Relaxed structures: ZrTaN2

A uniaxial stress strained ZrTaN2 along [11-20]. Positive strain is tensile. The atoms and the rest of the lattice relaxed, so that the only stress is the imposed one.

ZrTaN2 (P-6m2), relaxed in PBE:
{"group": "P-6m2", "cell": {"a": 3.063, "c": 5.584}, "sites": [["N", "2h", "1/3", "2/3", 0.2375], ["Ta", "1e", "2/3", "1/3", 0], ["Zr", "1b", 0, 0, 0.5]]}

ZrTaN2 (P-6m2), -0.75% uniaxial strain along [11-20], relaxed in PBE:
{"group": "Amm2", "cell": {"a": 5.593, "b": 3.04, "c": 5.317}, "sites": [["N", "4c", 0.2375, 0, 0.3334], ["Ta", "2a", 0, 0, 0.0003], ["Zr", "2b", 0.5, 0, 0.6662]]}

ZrTaN2 (P-6m2), -1.5% uniaxial strain along [11-20], relaxed in PBE:
{"group": "Amm2", "cell": {"a": 5.601, "b": 3.017, "c": 5.328}, "sites": [["N", "4c", 0.2375, 0, 0.3335], ["Ta", "2a", 0, 0, 0.0007], ["Zr", "2b", 0.5, 0, 0.6656]]}

ZrTaN2 (P-6m2), -2.25% uniaxial strain along [11-20], relaxed in PBE:
{"group": "Amm2", "cell": {"a": 5.609, "b": 2.995, "c": 5.339}, "sites": [["N", "4c", 0.2375, 0, 0.3336], ["Ta", "2a", 0, 0, 0.001], ["Zr", "2b", 0.5, 0, 0.665]]}

ZrTaN2 (P-6m2), -2.25% uniaxial strain along [11-20], other dimensions held, relaxed in PBE:
{"group": "Amm2", "cell": {"a": 5.584, "b": 2.995, "c": 5.306}, "sites": [["N", "4c", 0.2377, 0, 0.3336], ["Ta", "2a", 0, 0, 0.001], ["Zr", "2b", 0.5, 0, 0.6652]]}
